Computed properties of Pb2Si3C3Sn2 (P3m1)

This crystal was built from Ge2Si3C3Sn2 (P3m1; itself made from SiC by substitution) by replacing Ge by Pb.

rVV10: plane-wave DFT, gave the structure

Computing times, on virtual CPUs of a shared Intel Xeon (Granite Rapids) server
Method | k-points | One run
rVV10 | 10×10×2 | 79 s on 1 CPU
r2SCAN | 10×10×2 | 55 s on 1 CPU
One run is the wall time to compute the 10-atom cell from scratch, at fixed geometry with those k-points, plus any analysis of its bands, orbitals and charges, which differs between methods.

A machine-learned potential finds that this structure, once disturbed, distorts and gains at least 61 meV per atom. The density of states is a broadened average over interpolated bands, and can be 20% or more from the value at the Fermi level itself. The formation energy's elemental references include diamond-cubic C. The geometry comes from the rVV10 functional, which tends to make lattice constants too large, by up to about 3%.

Trigonal, P3m1 (No. 156), with a = 3.269 Å, c = 20.618 Å
C 1b (1/3, 2/3, 0.8698), 1b (1/3, 2/3, 0.6290), 1c (2/3, 1/3, 0.7498)
Si 1b (1/3, 2/3, 0.7792), 1a (0, 0, 0.2084), 1c (2/3, 1/3, 0.6563)
Pb 1a (0, 0, 0.3509), 1c (2/3, 1/3, 0.0702)
Sn 1b (1/3, 2/3, 0.5176), 1c (2/3, 1/3, 0.9187)

Method | Formation energy (eV/atom) | Volume per atom (Å³) | Density of states at E_F (states/eV per atom)
rVV10 | 0.357 | 19.08 | 0.37

It has no band gap in rVV10.

In rVV10 it is unstable against its elements.